Relaxed structures: P4Te3

One point defect at a time was put into P4Te3: P-on-Te antisite (site 2 of 2); P vacancy (6-fold site); Te-on-P antisite (3-fold site). The perfect cell has 28 atoms. Its lattice was held, and the atoms relaxed.

A neutral P-on-Te antisite (site 2 of 2) in P4Te3 (R-3m), 28-atom cell, relaxed in PBE+D3(BJ) (VASP):
{"group": "R3m", "cell": {"a": 7.601, "c": 35.92}, "sites": [["P", "3a", 0, 0, 0.2079], ["P", "3a", 0, 0, 0.3449], ["P", "3a", 0, 0, 0.6489], ["P", "3a", 0, 0, 0.7737], ["P", "3a", 0, 0, 0.9257], ["P", "9b", 0.0078, 0.5039, 0.6509], ["P", "9b", 0.1683, 0.3367, 0.1195], ["P", "9b", 0.17, 0.34, 0.6804], ["P", "9b", 0.1811, 0.3622, 0.5589], ["Te", "3a", 0, 0, 0.0719], ["Te", "3a", 0, 0, 0.5], ["Te", "9b", 0.0047, 0.5024, 0.4995], ["Te", "9b", 0.008, 0.504, 0.9291], ["Te", "9b", 0.008, 0.504, 0.0707]]}

A neutral P vacancy (6-fold site) in P4Te3 (R-3m), 28-atom cell, relaxed in PBE+D3(BJ) (VASP):
{"group": "R3m", "cell": {"a": 7.601, "c": 35.92}, "sites": [["P", "3a", 0, 0, 0.1405], ["P", "3a", 0, 0, 0.2991], ["P", "3a", 0, 0, 0.8551], ["P", "9b", 0.0056, 0.5028, 0.7183], ["P", "9b", 0.015, 0.5075, 0.1532], ["P", "9b", 0.1695, 0.3389, 0.6137], ["P", "9b", 0.174, 0.348, 0.1782], ["Te", "3a", 0, 0, 0.4281], ["Te", "3a", 0, 0, 0.5702], ["Te", "3a", 0, 0, 0.9994], ["Te", "9b", 0.0076, 0.5038, 0.4267], ["Te", "9b", 0.1686, 0.3371, 0.9049], ["Te", "9b", 0.1723, 0.3447, 0.3351]]}

A neutral Te-on-P antisite (3-fold site) in P4Te3 (R-3m), 28-atom cell, relaxed in PBE+D3(BJ) (VASP):
{"group": "R3m", "cell": {"a": 7.601, "c": 35.92}, "sites": [["P", "3a", 0, 0, 0.1518], ["P", "3a", 0, 0, 0.295], ["P", "3a", 0, 0, 0.7235], ["P", "9b", 0.005, 0.5025, 0.7149], ["P", "9b", 0.0336, 0.5168, 0.1478], ["P", "9b", 0.1668, 0.3335, 0.6148], ["P", "9b", 0.1729, 0.3459, 0.1786], ["Te", "3a", 0, 0, 0.4262], ["Te", "3a", 0, 0, 0.5708], ["Te", "3a", 0, 0, 0.8512], ["Te", "3a", 0, 0, 0.9992], ["Te", "9b", 0.1701, 0.3402, 0.3349], ["Te", "9b", 0.1705, 0.341, 0.7616], ["Te", "9b", 0.1758, 0.3516, 0.9081]]}
